Relaxed structures: HgCd3Zn4Te8

Shear strain was applied to HgCd3Zn4Te8 between [0001] and [1-100]. The strain is the decrease of the right angle between them, in hundredths of a radian. Indices refer to the conventional cell of the ordered crystal (R3m). On the cubic axes of the simpler crystal in which Zn and Cd aren't told apart, [0001] is of the type <111> and [1-100] is of the type <211>. Only the atoms relaxed in the strained cells.

HgCd3Zn4Te8 (R3m), relaxed in HSE06 (VASP):
{"group": "R3m", "cell": {"a": 8.97, "c": 22.101}, "sites": [["Cd", "9b", 0.1667, 0.3334, 0.8346], ["Hg", "3a", 0, 0, 0.502], ["Te", "3a", 0, 0, 0.1198], ["Te", "3a", 0, 0, 0.6296], ["Te", "9b", 0.0001, 0.5001, 0.6293], ["Te", "9b", 0.1668, 0.3336, 0.453], ["Zn", "3a", 0, 0, 0.9996], ["Zn", "9b", 0.0007, 0.5003, 0.9994]]}

HgCd3Zn4Te8 (R3m), relaxed in PBEsol (VASP):
{"group": "R3m", "cell": {"a": 8.872, "c": 21.869}, "sites": [["Cd", "9b", 0.1668, 0.3336, 0.8349], ["Hg", "3a", 0, 0, 0.5024], ["Te", "3a", 0, 0, 0.1193], ["Te", "3a", 0, 0, 0.6303], ["Te", "9b", 0.0001, 0.5, 0.6295], ["Te", "9b", 0.1671, 0.3342, 0.4526], ["Zn", "3a", 0, 0, 0.9992], ["Zn", "9b", 0.0008, 0.5004, 0.9992]]}

HgCd3Zn4Te8 (R3m), relaxed in r2SCAN (VASP):
{"group": "R3m", "cell": {"a": 8.945, "c": 22.072}, "sites": [["Cd", "9b", 0.1668, 0.3336, 0.8348], ["Hg", "3a", 0, 0, 0.5026], ["Te", "3a", 0, 0, 0.1192], ["Te", "3a", 0, 0, 0.6303], ["Te", "9b", 0, 0.5, 0.6295], ["Te", "9b", 0.167, 0.334, 0.4525], ["Zn", "3a", 0, 0, 0.9993], ["Zn", "9b", 0.0008, 0.5004, 0.9993]]}

HgCd3Zn4Te8 (R3m), +1.2% shear strain between [0001] and [1-100], relaxed in HSE06 (VASP):
{"group": "Cm", "cell": {"a": 15.537, "b": 8.97, "c": 8.954, "beta": 124.65}, "sites": [["Cd", "2a", 0.4993, 0.5, 0.4961], ["Cd", "4b", 0.2494, 0.2502, 0.4962], ["Hg", "2a", 0.4985, 0, 0.494], ["Te", "2a", 0.37, 0, 0.1112], ["Te", "2a", 0.3702, 0.5, 0.1122], ["Te", "2a", 0.3801, 0, 0.641], ["Te", "2a", 0.3803, 0.5, 0.6408], ["Te", "4b", 0.1202, 0.2499, 0.1122], ["Te", "4b", 0.1304, 0.2498, 0.6409], ["Zn", "2a", 0.0003, 0, 0.0013], ["Zn", "2a", 0.0008, 0.5, 0.0016], ["Zn", "4b", 0.2503, 0.2504, 0.0016]]}

HgCd3Zn4Te8 (R3m), +1.2% shear strain between [0001] and [1-100], relaxed in PBEsol (VASP):
{"group": "Cm", "cell": {"a": 15.368, "b": 8.872, "c": 8.859, "beta": 124.64}, "sites": [["Cd", "2a", 0.4989, 0.5, 0.4954], ["Cd", "4b", 0.2491, 0.2503, 0.4954], ["Hg", "2a", 0.4981, 0, 0.4928], ["Te", "2a", 0.3693, 0, 0.1093], ["Te", "2a", 0.3701, 0.5, 0.1114], ["Te", "2a", 0.3801, 0, 0.6421], ["Te", "2a", 0.3806, 0.5, 0.642], ["Te", "4b", 0.12, 0.25, 0.1114], ["Te", "4b", 0.1308, 0.2494, 0.642], ["Zn", "2a", 0.0007, 0, 0.0023], ["Zn", "2a", 0.0012, 0.5, 0.0024], ["Zn", "4b", 0.2506, 0.2506, 0.0023]]}

HgCd3Zn4Te8 (R3m), +1.2% shear strain between [0001] and [1-100], relaxed in r2SCAN (VASP):
{"group": "Cm", "cell": {"a": 15.493, "b": 8.945, "c": 8.939, "beta": 124.6}, "sites": [["Cd", "2a", 0.499, 0.5, 0.4955], ["Cd", "4b", 0.2492, 0.2503, 0.4955], ["Hg", "2a", 0.4979, 0, 0.4922], ["Te", "2a", 0.3693, 0, 0.1091], ["Te", "2a", 0.37, 0.5, 0.1115], ["Te", "2a", 0.3803, 0, 0.6425], ["Te", "2a", 0.3808, 0.5, 0.6425], ["Te", "4b", 0.12, 0.25, 0.1115], ["Te", "4b", 0.1309, 0.2495, 0.6424], ["Zn", "2a", 0.0006, 0, 0.0021], ["Zn", "2a", 0.001, 0.5, 0.0019], ["Zn", "4b", 0.2504, 0.2506, 0.0019]]}

HgCd3Zn4Te8 (R3m), +2.4% shear strain between [0001] and [1-100], relaxed in HSE06 (VASP):
{"group": "Cm", "cell": {"a": 15.538, "b": 8.97, "c": 8.903, "beta": 124.19}, "sites": [["Cd", "2a", 0.4998, 0.5, 0.4959], ["Cd", "4b", 0.2499, 0.2503, 0.4961], ["Hg", "2a", 0.4991, 0, 0.4941], ["Te", "2a", 0.3696, 0, 0.1113], ["Te", "2a", 0.3697, 0.5, 0.1121], ["Te", "2a", 0.3799, 0, 0.641], ["Te", "2a", 0.3804, 0.5, 0.641], ["Te", "4b", 0.1198, 0.25, 0.1123], ["Te", "4b", 0.1303, 0.2498, 0.6408], ["Zn", "2a", 0.0003, 0, 0.0015], ["Zn", "2a", 0.0007, 0.5, 0.0016], ["Zn", "4b", 0.2502, 0.2504, 0.0015]]}

HgCd3Zn4Te8 (R3m), +2.4% shear strain between [0001] and [1-100], relaxed in PBEsol (VASP):
{"group": "Cm", "cell": {"a": 15.369, "b": 8.872, "c": 8.809, "beta": 124.17}, "sites": [["Cd", "2a", 0.4996, 0.5, 0.4953], ["Cd", "4b", 0.2497, 0.2503, 0.4953], ["Hg", "2a", 0.4987, 0, 0.493], ["Te", "2a", 0.3689, 0, 0.1094], ["Te", "2a", 0.3695, 0.5, 0.1114], ["Te", "2a", 0.38, 0, 0.6422], ["Te", "2a", 0.3806, 0.5, 0.642], ["Te", "4b", 0.1195, 0.25, 0.1114], ["Te", "4b", 0.1307, 0.2494, 0.642], ["Zn", "2a", 0.0006, 0, 0.0023], ["Zn", "2a", 0.0011, 0.5, 0.0024], ["Zn", "4b", 0.2505, 0.2505, 0.0023]]}

HgCd3Zn4Te8 (R3m), +2.4% shear strain between [0001] and [1-100], relaxed in r2SCAN (VASP):
{"group": "Cm", "cell": {"a": 15.494, "b": 8.945, "c": 8.888, "beta": 124.14}, "sites": [["Cd", "2a", 0.4995, 0.5, 0.4954], ["Cd", "4b", 0.2498, 0.2504, 0.4956], ["Hg", "2a", 0.4984, 0, 0.4921], ["Te", "2a", 0.3689, 0, 0.1091], ["Te", "2a", 0.3696, 0.5, 0.1115], ["Te", "2a", 0.3802, 0, 0.6426], ["Te", "2a", 0.3808, 0.5, 0.6425], ["Te", "4b", 0.1196, 0.25, 0.1117], ["Te", "4b", 0.1308, 0.2496, 0.6424], ["Zn", "2a", 0.0006, 0, 0.002], ["Zn", "2a", 0.0011, 0.5, 0.0019], ["Zn", "4b", 0.2503, 0.2506, 0.0018]]}

HgCd3Zn4Te8 (R3m), +3.6% shear strain between [0001] and [1-100], relaxed in HSE06 (VASP):
{"group": "Cm", "cell": {"a": 15.54, "b": 8.97, "c": 8.853, "beta": 123.72}, "sites": [["Cd", "2a", 0.0004, 0, 0.4957], ["Cd", "4b", 0.2505, 0.2504, 0.496], ["Hg", "2a", 0.4997, 0, 0.4943], ["Te", "2a", 0.3693, 0, 0.1115], ["Te", "2a", 0.3693, 0.5, 0.112], ["Te", "2a", 0.3798, 0, 0.6412], ["Te", "2a", 0.3803, 0.5, 0.641], ["Te", "4b", 0.1194, 0.25, 0.1123], ["Te", "4b", 0.1302, 0.2498, 0.6407], ["Zn", "2a", 0.0003, 0, 0.0016], ["Zn", "2a", 0.0007, 0.5, 0.0017], ["Zn", "4b", 0.2502, 0.2503, 0.0015]]}

HgCd3Zn4Te8 (R3m), +3.6% shear strain between [0001] and [1-100], relaxed in PBEsol (VASP):
{"group": "Cm", "cell": {"a": 15.37, "b": 8.872, "c": 8.759, "beta": 123.71}, "sites": [["Cd", "2a", 0.0002, 0, 0.4952], ["Cd", "4b", 0.2503, 0.2504, 0.4952], ["Hg", "2a", 0.4993, 0, 0.4932], ["Te", "2a", 0.3685, 0, 0.1096], ["Te", "2a", 0.369, 0.5, 0.1114], ["Te", "2a", 0.3799, 0, 0.6423], ["Te", "2a", 0.3806, 0.5, 0.6419], ["Te", "4b", 0.119, 0.25, 0.1114], ["Te", "4b", 0.1307, 0.2495, 0.6419], ["Zn", "2a", 0.0005, 0, 0.0023], ["Zn", "2a", 0.001, 0.5, 0.0025], ["Zn", "4b", 0.2504, 0.2505, 0.0023]]}

HgCd3Zn4Te8 (R3m), +3.6% shear strain between [0001] and [1-100], relaxed in r2SCAN (VASP):
{"group": "Cm", "cell": {"a": 15.496, "b": 8.945, "c": 8.837, "beta": 123.68}, "sites": [["Cd", "2a", 0.0001, 0, 0.4953], ["Cd", "4b", 0.2503, 0.2503, 0.4957], ["Hg", "2a", 0.4989, 0, 0.4922], ["Te", "2a", 0.3685, 0, 0.1092], ["Te", "2a", 0.3691, 0.5, 0.1115], ["Te", "2a", 0.3802, 0, 0.6428], ["Te", "2a", 0.3807, 0.5, 0.6425], ["Te", "4b", 0.1192, 0.2499, 0.1118], ["Te", "4b", 0.1307, 0.2496, 0.6423], ["Zn", "2a", 0.0005, 0, 0.0017], ["Zn", "2a", 0.0012, 0.5, 0.002], ["Zn", "4b", 0.2502, 0.2506, 0.0016]]}
